Relaxed structures: HgZn5S4Se2

In HgZn5S4Se2, one S atom in 16 (site 1 of 4) was replaced by P or As. All runs used one cell of 48 atoms, in which the atoms and the lattice relaxed.

HgZn5S4Se2 (P3m1), relaxed in r2SCAN:
{"group": "P3m1", "cell": {"a": 3.927, "c": 19.415}, "sites": [["Hg", "1a", 0, 0, 0.3306], ["S", "1b", "1/3", "2/3", 0.3879], ["S", "1b", "1/3", "2/3", 0.8728], ["S", "1c", "2/3", "1/3", 0.0309], ["S", "1c", "2/3", "1/3", 0.7153], ["Se", "1a", 0, 0, 0.1956], ["Se", "1a", 0, 0, 0.5522], ["Zn", "1a", 0, 0, 0.6781], ["Zn", "1b", "1/3", "2/3", 0.5072], ["Zn", "1b", "1/3", "2/3", 0.9931], ["Zn", "1c", "2/3", "1/3", 0.1507], ["Zn", "1c", "2/3", "1/3", 0.8354]]}

HgZn5S4Se2 (P3m1), relaxed in PBEsol:
{"group": "P3m1", "cell": {"a": 3.903, "c": 19.277}, "sites": [["Hg", "1a", 0, 0, 0.6691], ["S", "1b", "1/3", "2/3", 0.1273], ["S", "1b", "1/3", "2/3", 0.6126], ["S", "1c", "2/3", "1/3", 0.2848], ["S", "1c", "2/3", "1/3", 0.9692], ["Se", "1a", 0, 0, 0.448], ["Se", "1a", 0, 0, 0.804], ["Zn", "1a", 0, 0, 0.3217], ["Zn", "1b", "1/3", "2/3", 0.0067], ["Zn", "1b", "1/3", "2/3", 0.4931], ["Zn", "1c", "2/3", "1/3", 0.1645], ["Zn", "1c", "2/3", "1/3", 0.8492]]}

HgZn5S4Se2 (P3m1), relaxed in HSE12:
{"group": "P3m1", "cell": {"a": 3.946, "c": 19.449}, "sites": [["Hg", "1a", 0, 0, 0.3316], ["S", "1b", "1/3", "2/3", 0.0315], ["S", "1b", "1/3", "2/3", 0.7149], ["S", "1c", "2/3", "1/3", 0.3862], ["S", "1c", "2/3", "1/3", 0.873], ["Se", "1a", 0, 0, 0.1968], ["Se", "1a", 0, 0, 0.5512], ["Zn", "1a", 0, 0, 0.6776], ["Zn", "1b", "1/3", "2/3", 0.1519], ["Zn", "1b", "1/3", "2/3", 0.8355], ["Zn", "1c", "2/3", "1/3", 0.5063], ["Zn", "1c", "2/3", "1/3", 0.9936]]}

P substituting for S (site 1 of 4) in HgZn5S4Se2 (P3m1), 1 in 16, relaxed in r2SCAN:
{"group": "P3m1", "cell": {"a": 7.832, "c": 19.495}, "sites": [["Hg", "1c", "2/3", "1/3", 0.3282], ["Hg", "3d", 0.1676, 0.3353, 0.3296], ["P", "1a", 0, 0, 0.0317], ["S", "1a", 0, 0, 0.7158], ["S", "1b", "1/3", "2/3", 0.3899], ["S", "1b", "1/3", "2/3", 0.8729], ["S", "3d", 0.0004, 0.5002, 0.7151], ["S", "3d", 0.334, 0.167, 0.3882], ["S", "3d", 0.3351, 0.1675, 0.8721], ["S", "3d", 0.5003, 0.0007, 0.0305], ["Se", "1c", "2/3", "1/3", 0.1948], ["Se", "1c", "2/3", "1/3", 0.5527], ["Se", "3d", 0.1662, 0.3325, 0.5527], ["Se", "3d", 0.1667, 0.3335, 0.1969], ["Zn", "1a", 0, 0, 0.1478], ["Zn", "1a", 0, 0, 0.8368], ["Zn", "1b", "1/3", "2/3", 0.5083], ["Zn", "1b", "1/3", "2/3", 0.9935], ["Zn", "1c", "2/3", "1/3", 0.6794], ["Zn", "3d", 0.0018, 0.5009, 0.149], ["Zn", "3d", 0.1663, 0.3326, 0.6792], ["Zn", "3d", 0.3247, 0.1624, 0.9933], ["Zn", "3d", 0.3339, 0.1669, 0.5068], ["Zn", "3d", 0.5001, 0.0003, 0.8357]]}

P substituting for S (site 1 of 4) in HgZn5S4Se2 (P3m1), 1 in 16, relaxed in PBEsol:
{"group": "P3m1", "cell": {"a": 7.784, "c": 19.359}, "sites": [["Hg", "1c", "2/3", "1/3", 0.3285], ["Hg", "3d", 0.1677, 0.3355, 0.33], ["P", "1a", 0, 0, 0.0315], ["S", "1a", 0, 0, 0.7159], ["S", "1b", "1/3", "2/3", 0.3895], ["S", "1b", "1/3", "2/3", 0.8728], ["S", "3d", 0.0005, 0.5002, 0.715], ["S", "3d", 0.334, 0.167, 0.3876], ["S", "3d", 0.3352, 0.1676, 0.8721], ["S", "3d", 0.5004, 0.0008, 0.0304], ["Se", "1c", "2/3", "1/3", 0.1951], ["Se", "1c", "2/3", "1/3", 0.5527], ["Se", "3d", 0.1661, 0.3323, 0.5526], ["Se", "3d", 0.1666, 0.3333, 0.1972], ["Zn", "1a", 0, 0, 0.148], ["Zn", "1a", 0, 0, 0.8371], ["Zn", "1b", "1/3", "2/3", 0.5081], ["Zn", "1b", "1/3", "2/3", 0.9937], ["Zn", "1c", "2/3", "1/3", 0.6795], ["Zn", "3d", 0.0019, 0.501, 0.1491], ["Zn", "3d", 0.1662, 0.3325, 0.6793], ["Zn", "3d", 0.3254, 0.1627, 0.9935], ["Zn", "3d", 0.3339, 0.167, 0.5064], ["Zn", "3d", 0.5001, 0.0002, 0.8358]]}

P substituting for S (site 1 of 4) in HgZn5S4Se2 (P3m1), 1 in 16, relaxed in HSE06:
{"group": "P3m1", "cell": {"a": 7.887, "c": 19.552}, "sites": [["Hg", "1c", "2/3", "1/3", 0.3299], ["Hg", "3d", 0.1673, 0.3345, 0.331], ["P", "1a", 0, 0, 0.0325], ["S", "1a", 0, 0, 0.7153], ["S", "1b", "1/3", "2/3", 0.3878], ["S", "1b", "1/3", "2/3", 0.8729], ["S", "3d", 0.0004, 0.5002, 0.7146], ["S", "3d", 0.3338, 0.1669, 0.3867], ["S", "3d", 0.3351, 0.1675, 0.8721], ["S", "3d", 0.5001, 0.0002, 0.0313], ["Se", "1c", "2/3", "1/3", 0.1965], ["Se", "1c", "2/3", "1/3", 0.5516], ["Se", "3d", 0.1664, 0.3327, 0.5516], ["Se", "3d", 0.167, 0.334, 0.1983], ["Zn", "1a", 0, 0, 0.1491], ["Zn", "1a", 0, 0, 0.8366], ["Zn", "1b", "1/3", "2/3", 0.5073], ["Zn", "1b", "1/3", "2/3", 0.9938], ["Zn", "1c", "2/3", "1/3", 0.6786], ["Zn", "3d", 0.0012, 0.5006, 0.1502], ["Zn", "3d", 0.1663, 0.3327, 0.6784], ["Zn", "3d", 0.3259, 0.163, 0.9933], ["Zn", "3d", 0.3338, 0.1669, 0.5063], ["Zn", "3d", 0.5001, 0.0002, 0.8355]]}

As substituting for S (site 1 of 4) in HgZn5S4Se2 (P3m1), 1 in 16, spin-polarized, relaxed in r2SCAN:
{"group": "P3m1", "cell": {"a": 7.849, "c": 19.516}, "sites": [["As", "1a", 0, 0, 0.0326], ["Hg", "1c", "2/3", "1/3", 0.3288], ["Hg", "3d", 0.168, 0.336, 0.3311], ["S", "1a", 0, 0, 0.7158], ["S", "1b", "1/3", "2/3", 0.3907], ["S", "1b", "1/3", "2/3", 0.8723], ["S", "3d", 0.0003, 0.5001, 0.0309], ["S", "3d", 0.0006, 0.5003, 0.7144], ["S", "3d", 0.3343, 0.1671, 0.3883], ["S", "3d", 0.3361, 0.1681, 0.8711], ["Se", "1c", "2/3", "1/3", 0.1951], ["Se", "1c", "2/3", "1/3", 0.5525], ["Se", "3d", 0.166, 0.332, 0.5525], ["Se", "3d", 0.1678, 0.3356, 0.1981], ["Zn", "1a", 0, 0, 0.1527], ["Zn", "1a", 0, 0, 0.8364], ["Zn", "1b", "1/3", "2/3", 0.5091], ["Zn", "1b", "1/3", "2/3", 0.9926], ["Zn", "1c", "2/3", "1/3", 0.6786], ["Zn", "3d", 0.0002, 0.5001, 0.8344], ["Zn", "3d", 0.0014, 0.5007, 0.1499], ["Zn", "3d", 0.1661, 0.3322, 0.6784], ["Zn", "3d", 0.3341, 0.167, 0.507], ["Zn", "3d", 0.3349, 0.1674, 0.9916]]}

As substituting for S (site 1 of 4) in HgZn5S4Se2 (P3m1), 1 in 16, spin-polarized, relaxed in PBEsol:
{"group": "P3m1", "cell": {"a": 7.801, "c": 19.382}, "sites": [["As", "1a", 0, 0, 0.0323], ["Hg", "1c", "2/3", "1/3", 0.3291], ["Hg", "3d", 0.1683, 0.3365, 0.3314], ["S", "1a", 0, 0, 0.7159], ["S", "1b", "1/3", "2/3", 0.3906], ["S", "1b", "1/3", "2/3", 0.8722], ["S", "3d", 0.0002, 0.5001, 0.0308], ["S", "3d", 0.0006, 0.5003, 0.7142], ["S", "3d", 0.3342, 0.1671, 0.3877], ["S", "3d", 0.3363, 0.1681, 0.871], ["Se", "1c", "2/3", "1/3", 0.1954], ["Se", "1c", "2/3", "1/3", 0.5524], ["Se", "3d", 0.1658, 0.3317, 0.5524], ["Se", "3d", 0.1678, 0.3355, 0.1984], ["Zn", "1a", 0, 0, 0.153], ["Zn", "1a", 0, 0, 0.8369], ["Zn", "1b", "1/3", "2/3", 0.5091], ["Zn", "1b", "1/3", "2/3", 0.9928], ["Zn", "1c", "2/3", "1/3", 0.6788], ["Zn", "3d", 0.0002, 0.5001, 0.8345], ["Zn", "3d", 0.0015, 0.5008, 0.1499], ["Zn", "3d", 0.166, 0.3319, 0.6787], ["Zn", "3d", 0.3342, 0.1671, 0.5065], ["Zn", "3d", 0.3354, 0.1677, 0.9919]]}

As substituting for S (site 1 of 4) in HgZn5S4Se2 (P3m1), 1 in 16, spin-polarized, relaxed in HSE12:
{"group": "P3m1", "cell": {"a": 7.891, "c": 19.555}, "sites": [["As", "1a", 0, 0, 0.0338], ["Hg", "1c", "2/3", "1/3", 0.3302], ["Hg", "3d", 0.1678, 0.3356, 0.3323], ["S", "1a", 0, 0, 0.7153], ["S", "1b", "1/3", "2/3", 0.3889], ["S", "1b", "1/3", "2/3", 0.8723], ["S", "3d", 0.0005, 0.5003, 0.7139], ["S", "3d", 0.0006, 0.5003, 0.0316], ["S", "3d", 0.3342, 0.1671, 0.3866], ["S", "3d", 0.3361, 0.168, 0.8711], ["Se", "1c", "2/3", "1/3", 0.1966], ["Se", "1c", "2/3", "1/3", 0.5513], ["Se", "3d", 0.1661, 0.3322, 0.5514], ["Se", "3d", 0.1681, 0.3361, 0.1994], ["Zn", "1a", 0, 0, 0.1548], ["Zn", "1a", 0, 0, 0.8364], ["Zn", "1b", "1/3", "2/3", 0.5081], ["Zn", "1b", "1/3", "2/3", 0.9928], ["Zn", "1c", "2/3", "1/3", 0.6778], ["Zn", "3d", 0.0003, 0.5001, 0.8342], ["Zn", "3d", 0.001, 0.5005, 0.1513], ["Zn", "3d", 0.1661, 0.3322, 0.6777], ["Zn", "3d", 0.334, 0.167, 0.5061], ["Zn", "3d", 0.3364, 0.1682, 0.9916]]}

As substituting for S (site 1 of 4) in HgZn5S4Se2 (P3m1), 1 in 16, spin-polarized, relaxed in HSE06:
{"group": "P3m1", "cell": {"a": 7.903, "c": 19.583}, "sites": [["As", "1a", 0, 0, 0.0336], ["Hg", "1c", "2/3", "1/3", 0.3302], ["Hg", "3d", 0.1678, 0.3356, 0.3323], ["S", "1a", 0, 0, 0.7154], ["S", "1b", "1/3", "2/3", 0.3889], ["S", "1b", "1/3", "2/3", 0.8723], ["S", "3d", 0.0005, 0.5003, 0.7139], ["S", "3d", 0.0006, 0.5003, 0.0315], ["S", "3d", 0.3342, 0.1671, 0.3867], ["S", "3d", 0.3361, 0.1681, 0.8711], ["Se", "1c", "2/3", "1/3", 0.1965], ["Se", "1c", "2/3", "1/3", 0.5514], ["Se", "3d", 0.1661, 0.3322, 0.5515], ["Se", "3d", 0.168, 0.336, 0.1993], ["Zn", "1a", 0, 0, 0.1545], ["Zn", "1a", 0, 0, 0.8364], ["Zn", "1b", "1/3", "2/3", 0.5081], ["Zn", "1b", "1/3", "2/3", 0.9929], ["Zn", "1c", "2/3", "1/3", 0.6778], ["Zn", "3d", 0.0003, 0.5001, 0.8342], ["Zn", "3d", 0.001, 0.5005, 0.1512], ["Zn", "3d", 0.1661, 0.3322, 0.6778], ["Zn", "3d", 0.334, 0.167, 0.5062], ["Zn", "3d", 0.3362, 0.1681, 0.9916]]}
